Relaxed structures from a DFT study of Pd on Si's site in SiO2 (P3221)

They can include metastable forms and reference structures, such as a clean host or a free molecule. Learned potentials proposed many of the starting structures, and made any amorphous part.

A periodic cell (O48PdSi23, charge +1, atomic moments summing to 0.9 μB), relaxed in r2SCAN:
72
Lattice="-4.9196 -8.521 0 -9.8392 0 0 0 0 -10.8317" pbc="T T T"
Si -13.464 -6.309 -10.802
Si -6.06 -1.979 -10.792
O -9.527 -1.928 -10.422
O -7.021 -5.939 -10.273
O -12 -6.17 -10.128
O -4.61 -1.728 -10.145
O -9.436 -6.609 -9.658
O -2.143 -2.51 -9.685
O -4.627 -6.769 -9.626
O -7.075 -2.383 -9.563
Si -8.632 -2.318 -9.158
Si -10.89 -6.473 -9.022
Si -6.102 -6.473 -9.045
Si -3.588 -2.257 -9.006
O -11.037 -8.004 -8.359
O -6.667 -7.84 -8.411
O -9.086 -3.634 -8.372
O -4.115 -3.646 -8.376
O -8.932 -1.002 -8.158
O -6.074 -5.327 -7.898
O -10.956 -5.397 -7.832
O -3.51 -1.162 -7.825
Pd -7.487 -0.18 -7.308
Si -7.525 -8.497 -7.211
Si -10.015 -4.246 -7.182
Si -5.09 -4.239 -7.237
O -13.66 -7.488 -6.555
O -8.472 -7.364 -6.563
O -10.95 -3.097 -6.559
O -5.975 -3.027 -6.593
O -4.188 -4.93 -6.079
O -9.063 -4.864 -6.04
O -1.65 -0.575 -6.048
O -6.408 -0.484 -5.769
Si -3.64 -6.289 -5.405
Si -8.524 -6.247 -5.399
Si -10.957 -1.955 -5.407
Si -5.97 -2.029 -5.322
O -11.975 -6.122 -4.876
O -9.446 -1.738 -4.861
O -7.061 -5.989 -4.764
O -4.497 -1.847 -4.746
O -9.516 -6.765 -4.234
O -4.603 -6.753 -4.204
O -7.03 -2.527 -4.22
O -2.048 -2.454 -4.176
Si -11 -6.562 -3.644
Si -6.078 -6.497 -3.585
Si -8.521 -2.266 -3.637
Si -3.518 -2.283 -3.533
O -11.526 -7.924 -2.967
O -6.607 -7.885 -2.966
O -9.114 -3.639 -3.042
O -4.069 -3.649 -2.885
O -10.987 -5.412 -2.508
O -8.473 -1.164 -2.46
O -5.981 -5.386 -2.417
O -3.555 -1.127 -2.412
Si -10.061 -4.251 -1.886
Si -7.544 -8.486 -1.8
Si -7.547 -0.017 -1.806
Si -5.033 -4.268 -1.741
O -11.062 -3.136 -1.274
O -13.411 -7.407 -1.153
O -8.479 -7.328 -1.18
O -5.992 -3.149 -1.07
O -9.099 -4.82 -0.707
O -4.094 -4.898 -0.586
O -6.61 -0.628 -0.636
O -1.7 -0.597 -0.632
Si -8.489 -6.167 -0.066
Si -1.225 -2.035 -0.095

A periodic cell (O48PdSi23, charge -2, atomic moments summing to 1.8 μB), relaxed in r2SCAN:
72
Lattice="-4.9196 -8.521 0 -9.8392 0 0 0 0 -10.8317" pbc="T T T"
Si -13.423 -6.243 -10.78
Si -8.516 -6.22 -10.8
Si -6.145 -1.977 -10.72
O -9.479 -2.181 -10.539
O -11.944 -6.066 -10.192
O -7.082 -5.873 -10.139
O -4.658 -1.717 -10.142
O -2.191 -2.559 -9.8
O -9.488 -6.75 -9.651
O -4.635 -6.59 -9.621
O -7.145 -2.475 -9.558
Si -8.724 -2.393 -9.107
Si -3.586 -2.233 -9.05
Si -10.994 -6.723 -9.012
Si -6.067 -6.342 -8.946
O -11.419 -8.175 -8.609
O -9.113 -3.867 -8.493
O -6.57 -7.739 -8.339
O -4.109 -3.573 -8.331
O -9.245 -1.277 -8.137
O -3.378 -1.116 -7.92
O -10.955 -5.602 -7.815
O -6.06 -5.183 -7.811
Si -10.018 -4.417 -7.27
Si -7.401 -8.514 -7.209
Si -5.097 -4.062 -7.135
Pd -7.759 -0.349 -7.048
O -13.757 -7.085 -6.743
O -10.936 -3.258 -6.595
O -5.965 -2.818 -6.566
O -8.36 -7.444 -6.492
O -9.047 -4.951 -6.081
O -1.582 -0.693 -6.066
O -4.224 -4.653 -5.909
O -6.255 -0.252 -5.584
Si -3.692 -6.156 -5.499
Si -10.895 -2.096 -5.474
Si -8.51 -6.299 -5.383
Si -5.923 -1.764 -5.293
O -12.017 -6.048 -4.894
O -9.403 -1.885 -4.888
O -7.081 -5.971 -4.703
O -4.399 -1.822 -4.745
O -9.522 -6.803 -4.236
O -4.57 -6.626 -4.187
O -1.987 -2.546 -4.213
O -6.932 -2.437 -4.163
Si -11.042 -6.582 -3.733
Si -6.029 -6.438 -3.568
Si -8.445 -2.266 -3.637
Si -3.446 -2.292 -3.564
O -8.982 -3.638 -2.97
O -11.566 -7.862 -2.908
O -6.51 -7.841 -2.932
O -4.065 -3.601 -2.865
O -10.947 -5.392 -2.627
O -8.537 -1.098 -2.514
O -5.992 -5.328 -2.391
O -3.407 -1.129 -2.436
Si -10.024 -4.299 -1.917
Si -12.522 -8.513 -1.792
Si -7.421 -8.498 -1.778
Si -5.031 -4.212 -1.728
O -11.083 -3.202 -1.362
O -13.46 -7.398 -1.093
O -8.344 -7.383 -1.089
O -5.999 -3.131 -1.032
O -9.136 -4.937 -0.726
O -6.677 -0.667 -0.659
O -1.555 -0.653 -0.661
O -4.049 -4.851 -0.624
Si -11.009 -2.135 -0.149

A periodic cell (O48PdSi23, charge -3, atomic moments summing to 0.9 μB), relaxed in r2SCAN:
72
Lattice="-4.9196 -8.521 0 -9.8392 0 0 0 0 -10.8317" pbc="T T T"
Si -8.528 -6.276 -10.758
Si -13.403 -6.196 -10.767
Si -6.135 -2.132 -10.763
O -9.486 -2.151 -10.238
O -4.661 -1.793 -10.198
O -11.951 -6.115 -10.114
O -7.225 -5.744 -9.971
O -2.218 -2.694 -9.872
O -9.538 -6.937 -9.716
O -4.741 -6.088 -9.695
O -7.091 -2.738 -9.63
Si -3.537 -2.153 -9.106
Si -11.018 -6.903 -8.991
Si -8.581 -2.644 -8.958
Si -6.079 -5.971 -8.833
O -11.483 -8.341 -8.62
O -9.161 -4.145 -8.605
O -3.165 -0.821 -8.304
O -6.379 -7.39 -8.133
O -4.05 -3.27 -8.082
O -10.883 -5.831 -7.753
O -6.14 -4.755 -7.752
O -8.717 -1.863 -7.619
Pd -13.412 -8.364 -7.49
Si -7.286 -8.401 -7.293
Si -10.007 -4.577 -7.292
O -3.871 -6.358 -7.123
Si -5.166 -3.691 -6.974
O -10.928 -3.39 -6.652
O -5.968 -2.358 -6.49
O -8.343 -7.545 -6.448
O -1.476 -0.78 -6.299
O -9.016 -5.028 -6.085
O -4.421 -4.354 -5.686
Si -3.742 -5.886 -5.636
Si -10.888 -2.17 -5.591
Si -8.541 -6.379 -5.353
Si -6.055 -1.378 -5.157
O -11.396 -8.359 -5.129
O -12.113 -5.919 -4.944
O -9.496 -1.953 -4.824
O -7.134 -6.041 -4.646
O -4.51 -1.456 -4.635
O -4.629 -6.713 -4.5
O -2.124 -2.483 -4.408
O -9.555 -6.903 -4.245
O -6.988 -2.255 -4.108
Si -11.186 -6.876 -3.981
Si -5.965 -6.523 -3.653
Si -8.515 -2.272 -3.588
Si -3.494 -2.161 -3.635
O -8.908 -3.711 -2.966
O -4.111 -3.5 -3.009
O -6.361 -7.92 -2.94
O -10.933 -5.489 -2.829
O -11.753 -7.789 -2.737
O -5.806 -5.432 -2.477
O -8.691 -1.131 -2.434
O -3.281 -1.144 -2.391
Si -10.033 -4.468 -2.033
Si -4.897 -4.263 -1.844
Si -7.725 -0.056 -1.685
Si -2.329 -0.025 -1.742
O -10.929 -3.271 -1.356
O -5.904 -3.288 -1.057
O -8.093 -7.406 -1.012
O -3.77 -4.9 -0.889
O -13.569 -7.542 -0.841
O -9.187 -5.094 -0.791
O -6.739 -0.851 -0.685
O -1.417 -0.755 -0.637
Si -10.916 -2.248 -0.108

A periodic cell (O48PdSi23, charge -4), relaxed in r2SCAN:
72
Lattice="-4.9196 -8.521 0 -9.8392 0 0 0 0 -10.8317" pbc="T T T"
Si -13.345 -6.255 -10.76
Si -10.87 -2.026 -10.787
Si -8.244 -6.327 -10.669
Si -6.157 -1.974 -10.725
O -11.805 -6.009 -10.347
O -4.655 -1.674 -10.198
O -6.804 -6.131 -10.032
O -9.498 -1.701 -10.05
O -2.2 -2.422 -9.746
O -9.362 -6.75 -9.603
O -7.14 -2.531 -9.596
O -4.425 -6.612 -9.515
Si -10.943 -6.808 -9.146
Si -3.645 -2.198 -9.053
O -11.477 -8.244 -8.932
Si -8.58 -2.348 -8.828
Si -5.77 -6.55 -8.564
O -9.247 -3.861 -8.634
O -6.644 -7.979 -8.46
O -4.161 -3.586 -8.447
O -10.966 -5.698 -7.902
O -6.199 -5.071 -7.903
O -3.541 -1.154 -7.838
O -8.649 -1.623 -7.465
Si -10.077 -4.467 -7.388
Si -5.126 -4.083 -7.215
Si -2.523 -0.063 -7.217
O -4.952 -6.933 -7.052
Pd -13.091 -8.082 -6.742
O -11.029 -3.354 -6.667
O -5.929 -2.834 -6.606
O -8.293 -7.448 -6.463
O -9.07 -4.955 -6.205
O -4.152 -4.692 -6.078
O -1.647 -0.82 -6.094
O -6.448 -0.259 -5.839
Si -3.755 -6.272 -5.673
Si -11.011 -2.235 -5.503
Si -8.582 -6.268 -5.423
Si -6.063 -1.708 -5.441
O -9.603 -2.074 -4.765
O -12.185 -5.817 -4.7
O -4.581 -1.686 -4.724
O -7.24 -5.874 -4.619
O -9.674 -6.741 -4.343
O -4.717 -6.586 -4.328
O -2.196 -2.653 -4.304
O -7.025 -2.405 -4.276
Si -11.124 -6.419 -3.687
Si -6.109 -6.429 -3.609
Si -8.487 -2.278 -3.642
Si -3.61 -2.291 -3.622
O -6.589 -7.861 -3.016
O -11.602 -7.765 -2.919
O -4.218 -3.598 -2.909
O -8.829 -3.635 -2.832
O -8.568 -1.045 -2.584
O -10.787 -5.353 -2.484
O -6.015 -5.408 -2.351
O -3.411 -1.185 -2.446
Si -12.533 -8.495 -1.834
Si -2.48 -0.035 -1.808
Si -9.781 -4.349 -1.731
Si -5.068 -4.27 -1.709
O -13.459 -7.425 -1.067
O -8.274 -7.484 -1.015
O -10.708 -3.237 -1.013
O -5.998 -3.189 -0.984
O -6.666 -0.742 -0.793
O -1.442 -0.715 -0.79
O -8.798 -5.022 -0.659
O -4.018 -4.893 -0.661

A periodic cell (O48PdSi23, charge -2, atomic moments summing to 1.8 μB), relaxed in r2SCAN:
72
Lattice="-4.9196 -8.521 0 -9.8392 0 0 0 0 -10.8317" pbc="T T T"
Si -8.557 -6.219 -10.797
Si -3.612 -6.249 -10.77
Si -6.174 -1.973 -10.717
O -9.527 -2.109 -10.521
O -11.982 -6.067 -10.161
O -7.115 -5.904 -10.135
O -4.695 -1.715 -10.117
O -2.225 -2.544 -9.78
O -9.526 -6.773 -9.658
O -4.673 -6.646 -9.635
O -7.186 -2.497 -9.579
Si -8.757 -2.393 -9.109
Si -11.025 -6.743 -8.997
Si -6.1 -6.384 -8.951
Si -3.626 -2.242 -9.03
O -11.454 -8.197 -8.606
O -9.18 -3.874 -8.532
O -6.607 -7.781 -8.341
O -4.14 -3.598 -8.334
O -9.24 -1.306 -8.09
O -3.423 -1.142 -7.881
O -10.963 -5.636 -7.787
O -6.075 -5.227 -7.813
Si -10.034 -4.43 -7.275
Si -2.508 -0.018 -7.191
Si -5.121 -4.099 -7.137
Pd -7.742 -0.386 -7.013
O -13.736 -7.121 -6.728
O -10.949 -3.28 -6.577
O -5.997 -2.861 -6.564
O -8.367 -7.454 -6.473
O -9.019 -4.944 -6.112
O -1.59 -0.712 -6.059
O -4.239 -4.686 -5.918
O -6.214 -0.282 -5.579
Si -3.691 -6.178 -5.493
Si -10.891 -2.109 -5.465
Si -8.503 -6.285 -5.387
Si -5.917 -1.803 -5.293
O -12.02 -6.044 -4.881
O -9.392 -1.898 -4.894
O -4.386 -1.907 -4.771
O -7.069 -5.963 -4.713
O -9.519 -6.757 -4.231
O -4.569 -6.639 -4.178
O -6.929 -2.455 -4.153
O -1.967 -2.546 -4.185
Si -11.037 -6.557 -3.717
Si -6.028 -6.427 -3.566
Si -8.441 -2.262 -3.632
Si -3.439 -2.3 -3.561
O -11.54 -7.85 -2.897
O -6.523 -7.818 -2.918
O -8.991 -3.616 -2.937
O -4.031 -3.6 -2.822
O -10.955 -5.374 -2.607
O -8.53 -1.072 -2.533
O -3.445 -1.095 -2.477
O -5.991 -5.306 -2.401
Si -10.042 -4.274 -1.892
Si -12.519 -8.495 -1.797
Si -7.468 -8.472 -1.792
Si -5.036 -4.201 -1.715
O -11.107 -3.182 -1.341
O -13.459 -7.371 -1.116
O -8.4 -7.352 -1.12
O -6.008 -3.107 -1.046
O -9.165 -4.91 -0.69
O -1.634 -0.636 -0.653
O -4.093 -4.847 -0.581
O -6.701 -0.654 -0.645
Si -1.218 -2.106 -0.134

A periodic cell (O48PdSi23, charge -3, atomic moments summing to 0.9 μB), relaxed in r2SCAN:
72
Lattice="-4.9196 -8.521 0 -9.8392 0 0 0 0 -10.8317" pbc="T T T"
Si -13.387 -6.244 -10.801
Si -10.852 -2.037 -10.802
Si -6.115 -2.023 -10.783
Si -8.355 -6.359 -10.648
O -11.869 -5.998 -10.317
O -4.636 -1.718 -10.201
O -9.46 -1.733 -10.085
O -6.939 -6.115 -9.967
O -2.163 -2.434 -9.735
O -9.49 -6.813 -9.591
O -4.521 -6.624 -9.608
O -7.09 -2.55 -9.63
Si -11.029 -6.665 -9.053
Si -3.611 -2.222 -9.055
Si -8.537 -2.378 -8.873
O -9.198 -3.883 -8.654
O -11.681 -8.004 -8.572
Si -5.817 -6.514 -8.622
O -6.593 -7.954 -8.377
O -4.132 -3.606 -8.434
O -11.019 -5.524 -7.874
O -6.185 -5.084 -7.862
O -3.516 -1.158 -7.85
O -8.596 -1.67 -7.497
Si -10.039 -4.361 -7.361
Si -5.112 -4.069 -7.209
Si -2.55 -0.047 -7.193
O -4.754 -6.866 -7.117
Pd -12.97 -8.136 -6.815
O -10.957 -3.223 -6.651
O -5.916 -2.819 -6.615
O -8.367 -7.426 -6.504
O -9.064 -4.911 -6.186
O -4.16 -4.667 -6.041
O -1.654 -0.728 -6.031
Si -3.799 -6.261 -5.739
O -6.463 -0.304 -5.741
Si -10.958 -2.136 -5.461
Si -8.6 -6.252 -5.436
Si -6.035 -1.76 -5.39
O -12.227 -5.931 -4.774
O -7.226 -5.915 -4.662
O -9.534 -1.941 -4.746
O -4.538 -1.703 -4.722
O -4.747 -6.75 -4.446
O -9.689 -6.719 -4.353
O -2.123 -2.613 -4.272
O -6.992 -2.485 -4.245
Si -11.155 -6.458 -3.715
Si -6.104 -6.496 -3.659
Si -8.456 -2.312 -3.612
Si -3.559 -2.295 -3.615
O -6.624 -7.883 -3.008
O -4.153 -3.638 -2.963
O -11.578 -7.808 -2.922
O -8.885 -3.687 -2.879
O -10.888 -5.351 -2.531
O -8.487 -1.127 -2.5
O -5.945 -5.444 -2.435
O -3.417 -1.218 -2.407
Si -12.49 -8.514 -1.804
Si -9.854 -4.376 -1.77
Si -5.044 -4.279 -1.786
Si -2.492 -0.054 -1.781
O -13.437 -7.415 -1.104
O -5.994 -3.171 -1.104
O -8.303 -7.528 -0.969
O -10.737 -3.235 -1.046
O -1.426 -0.705 -0.771
O -8.907 -5.081 -0.678
O -4.042 -4.871 -0.677
O -6.625 -0.687 -0.698

A periodic cell (O108PdSi53, charge -2, atomic moments summing to 1.8 μB), relaxed in r2SCAN:
162
Lattice="7.3794 -4.2605 -10.8317 0 8.521 -10.8317 7.3794 4.2605 10.8317" pbc="T T T"
O 5.744 3.525 -16.951
Si 6.29 2.127 -16.356
O 7.704 2.392 -15.652
O 7.743 6.1 -15.151
Si 8.751 1.959 -14.504
Si 6.306 6.281 -14.468
Si 11.128 6.342 -14.453
O 5.798 4.875 -13.855
O 8.189 0.611 -13.805
O 10.622 4.965 -13.789
O 8.785 3.12 -13.365
O 6.345 7.365 -13.266
O 11.279 7.397 -13.219
Si 7.258 -0.018 -12.654
Si 4.869 4.242 -12.696
Si 9.688 4.267 -12.687
O 6.293 1.099 -11.992
O 3.9 5.346 -12.05
O 8.723 5.378 -12.01
O 8.207 -0.629 -11.508
O 5.809 3.633 -11.53
O 10.61 3.63 -11.511
O 3.268 7.788 -11.499
O 8.191 7.907 -11.464
O 13.207 7.894 -11.456
Si 6.259 2.244 -10.851
Si 8.697 6.503 -10.851
Si 3.764 6.413 -10.825
O 7.725 2.429 -10.214
O 5.226 6.65 -10.18
O 10.174 6.725 -10.242
O 10.18 1.745 -9.69
O 5.231 1.834 -9.68
O 2.766 5.777 -9.739
O 7.716 6.015 -9.667
O 12.643 6.007 -9.702
O 7.716 -2.381 -9.636
Si 11.193 6.284 -9.071
Si 8.73 1.982 -9.032
Si 3.798 2.061 -8.98
Si 1.316 5.934 -9.012
Si 6.252 6.233 -9.012
Si 6.307 -2.137 -8.918
O 3.203 8.928 -8.712
O 10.68 4.93 -8.369
O 8.218 9.145 -8.365
O 8.239 0.642 -8.297
O 5.807 4.851 -8.312
O 13.18 9.244 -8.294
O 11.264 7.464 -7.972
O 8.79 3.167 -7.938
O 6.342 7.387 -7.891
O 6.3 -0.999 -7.767
O 3.858 3.193 -7.831
O 1.298 6.569 -7.584
Si 9.736 4.264 -7.246
Si 4.766 4.365 -7.164
Pd 1.745 8.524 -7.227
Si 7.26 8.517 -7.219
Si 12.217 8.527 -7.222
Si 7.239 0.148 -7.116
O 8.699 -2.292 -6.882
O 6.269 1.385 -6.692
O 13.674 5.267 -6.691
O 11.224 1.053 -6.625
O 8.792 5.375 -6.563
O 3.883 5.583 -6.643
O 6.346 9.656 -6.56
O 11.268 9.616 -6.503
O 0.844 3.622 -6.152
O 3.271 -0.65 -6.06
O 10.675 3.582 -6.125
O 8.203 7.879 -6.065
O 5.61 3.763 -5.914
O 3.22 8.111 -5.76
O 8.006 -0.194 -5.726
Si 11.16 2.186 -5.477
Si 3.797 -2.01 -5.38
Si 8.689 -1.676 -5.445
Si 1.341 2.266 -5.446
Si 6.191 2.353 -5.398
Si 8.716 6.502 -5.408
Si 3.747 6.675 -5.425
O 12.597 2.424 -4.786
O 2.783 2.488 -4.767
O 5.262 6.749 -4.781
O 10.187 6.726 -4.784
O 5.241 -1.726 -4.74
O 10.126 -1.524 -4.693
O 7.641 2.58 -4.722
O 12.64 5.891 -4.365
O 5.22 1.713 -4.268
O 10.117 1.752 -4.322
O 2.83 5.922 -4.267
O 5.205 10.361 -4.275
O 7.724 6.006 -4.238
O 10.159 10.298 -4.22
Si 11.228 6.199 -3.663
Si 3.773 1.969 -3.6
Si 8.686 2.006 -3.63
Si 13.631 1.981 -3.631
Si 6.237 6.234 -3.633
Si 8.689 10.519 -3.591
O 3.228 0.596 -2.95
O 8.198 0.632 -2.951
O 13.171 0.587 -2.967
O 5.745 4.842 -2.979
O 10.688 4.842 -2.979
O 8.189 9.112 -2.979
O 13.687 3.11 -2.475
O 11.356 7.327 -2.514
O 3.87 3.083 -2.435
O 8.824 3.099 -2.443
O 6.32 7.336 -2.444
O 8.727 11.635 -2.423
Si 2.321 -0.035 -1.759
Si 7.257 0.009 -1.8
Si 12.256 -0.009 -1.774
Si 4.802 4.243 -1.814
Si 9.752 4.247 -1.803
Si 7.252 8.486 -1.817
O 6.321 1.157 -1.18
O 3.869 5.403 -1.195
O 8.831 5.399 -1.164
O 6.331 9.646 -1.182
O 1.43 1.118 -1.075
O 11.376 1.175 -1.122
O 8.192 7.865 -0.663
O 10.682 3.645 -0.625
O 5.75 3.651 -0.65
Si 1.388 2.295 0.046
Si 6.239 2.259 0.008
Si 11.232 2.283 0.043
Si 3.785 6.52 -0.034
Si 8.693 6.497 0.02
Si 6.322 10.749 0.004
O 7.724 2.481 0.62
O 2.842 2.609 0.645
O 5.235 6.776 0.629
O 10.126 6.756 0.705
O 7.77 10.919 0.664
O 12.635 2.588 0.762
O 10.185 1.733 1.146
O 7.655 5.927 1.12
O 5.262 1.748 1.156
Si 3.749 1.839 1.799
Si 8.725 1.99 1.784
Si 6.198 6.157 1.78
O 8.013 8.714 2.11
O 5.623 4.75 2.313
O 10.712 4.917 2.498
O 8.82 3.135 2.92
O 3.897 2.919 3.026
O 6.256 7.146 3.059
Si 7.231 8.377 3.492
Si 4.766 4.145 3.553
Si 9.744 4.258 3.607
O 8.788 5.375 4.254
O 5.794 3.664 4.716
Si 6.239 2.276 5.404
O 7.696 2.496 6.073
O 7.707 6.047 6.548

A periodic cell (O108PdSi53, atomic moments summing to 1.8 μB), relaxed in r2SCAN:
162
Lattice="7.3794 -4.2605 -10.8317 0 8.521 -10.8317 7.3794 4.2605 10.8317" pbc="T T T"
O 5.74 3.593 -16.932
Si 6.249 2.19 -16.317
O 7.698 2.421 -15.654
O 7.709 6.041 -15.177
Si 6.264 6.246 -14.48
Si 8.661 1.948 -14.443
Si 11.153 6.32 -14.366
O 5.795 4.829 -13.868
O 8.05 0.616 -13.785
O 10.601 4.929 -13.778
O 8.743 3.12 -13.331
O 6.335 7.34 -13.293
O 11.279 7.359 -13.135
Si 4.832 4.244 -12.707
Si 9.656 4.264 -12.652
Si 7.106 0 -12.636
O 3.898 5.422 -12.135
O 6.174 1.14 -11.978
O 8.704 5.394 -11.999
O 8.05 -0.616 -11.487
O 10.582 3.638 -11.483
O 5.721 3.668 -11.486
O 3.219 7.852 -11.494
O 8.159 7.911 -11.472
O 13.175 7.954 -11.405
Si 3.774 6.462 -10.905
Si 8.662 -1.949 -10.83
Si 6.189 2.274 -10.824
Si 11.124 2.264 -10.84
Si 8.669 6.519 -10.838
O 7.673 2.455 -10.223
O 5.201 6.715 -10.204
O 10.137 6.749 -10.213
O 2.766 5.804 -9.822
O 10.134 1.755 -9.67
O 7.675 6.028 -9.662
O 12.602 6.016 -9.679
O 7.698 -2.422 -9.619
O 5.202 1.845 -9.623
Si 1.349 5.992 -9.092
Si 6.249 -2.189 -8.956
Si 8.673 1.995 -9.04
Si 3.742 2.06 -8.972
Si 6.21 6.259 -9.028
Si 11.142 6.268 -9.045
O 3.003 9.068 -8.853
O 8.163 0.627 -8.354
O 10.611 4.899 -8.387
O 8.161 9.156 -8.368
O 5.706 4.89 -8.343
O 13.12 9.19 -8.341
O 8.723 3.14 -7.901
O 6.27 7.404 -7.89
O 11.223 7.409 -7.905
O 6.318 -1.105 -7.753
O 3.788 3.198 -7.82
O 1.57 6.786 -7.686
Si 7.204 0.109 -7.162
Si 4.731 4.342 -7.175
Si 9.677 4.255 -7.239
Pd 2.122 8.522 -7.22
Si 7.217 8.522 -7.221
Si 12.164 8.521 -7.221
O 8.964 -2.518 -6.758
O 13.697 5.367 -6.689
O 11.169 1.065 -6.621
O 6.244 1.297 -6.638
O 8.742 5.376 -6.558
O 3.833 5.55 -6.583
O 6.27 9.642 -6.554
O 11.222 9.634 -6.539
O 3.228 -0.64 -6.056
O 0.78 3.633 -6.086
O 10.632 3.594 -6.118
O 8.157 7.886 -6.072
O 5.616 3.738 -5.962
O 8.089 -0.338 -5.871
O 3 7.976 -5.586
Si 11.122 2.204 -5.469
Si 3.761 -2.008 -5.398
Si 1.292 2.265 -5.402
Si 6.18 2.337 -5.395
Si 8.675 6.512 -5.411
Si 8.73 -1.73 -5.35
Si 3.697 6.526 -5.298
O 5.221 -1.756 -4.765
O 12.581 2.418 -4.817
O 2.753 2.504 -4.771
O 10.141 6.743 -4.783
O 7.638 2.555 -4.743
O 5.179 6.784 -4.71
O 10.143 -1.54 -4.614
O 5.2 1.746 -4.253
O 10.104 1.753 -4.3
O 12.603 5.939 -4.343
O 2.756 5.838 -4.168
O 7.665 6.04 -4.243
O 5.199 10.327 -4.239
O 10.135 10.291 -4.23
Si 11.171 6.218 -3.653
Si 3.745 1.994 -3.602
Si 8.668 2.011 -3.62
Si 13.569 1.987 -3.617
Si 6.213 6.267 -3.583
Si 8.669 10.521 -3.603
O 3.203 0.619 -2.959
O 8.166 0.616 -2.981
O 13.1 0.592 -2.956
O 5.704 4.873 -2.96
O 10.637 4.85 -2.99
O 8.16 9.128 -2.969
O 13.554 3.12 -2.462
O 11.291 7.341 -2.498
O 3.821 3.112 -2.441
O 8.778 3.102 -2.43
O 6.286 7.378 -2.409
O 8.704 11.647 -2.442
Si 2.276 -0.005 -1.79
Si 7.234 -0.006 -1.819
Si 4.756 4.259 -1.805
Si 9.706 4.262 -1.805
Si 7.231 8.526 -1.792
Si 12.212 0.018 -1.734
O 6.286 1.141 -1.202
O 3.821 5.406 -1.169
O 8.78 5.425 -1.179
O 6.33 9.703 -1.155
O 1.365 1.141 -1.112
O 11.292 1.183 -1.113
O 5.703 3.646 -0.651
O 10.637 3.672 -0.621
O 8.16 7.908 -0.625
Si 6.213 2.252 -0.028
Si 11.171 2.305 0.042
Si 8.668 6.514 0.012
Si 6.263 10.795 0.034
O 7.666 2.478 0.631
O 2.756 2.683 0.559
O 5.2 6.773 0.641
O 12.604 2.582 0.732
O 10.105 6.773 0.69
O 7.712 10.995 0.727
O 5.18 1.737 1.1
O 7.64 5.968 1.135
O 10.143 1.779 1.172
Si 3.699 1.996 1.69
Si 8.676 2.01 1.8
Si 6.18 6.186 1.785
O 8.091 8.86 2.263
O 5.62 4.784 2.353
O 10.632 4.929 2.509
O 8.741 3.148 2.944
O 3.836 2.975 2.972
O 6.242 7.227 3.027
Si 4.733 4.182 3.566
Si 9.675 4.267 3.628
Si 7.202 8.413 3.552
O 8.721 5.382 4.291
O 5.706 3.633 4.735
Si 6.209 2.263 5.418
O 7.673 2.491 6.054
O 7.673 6.065 6.614
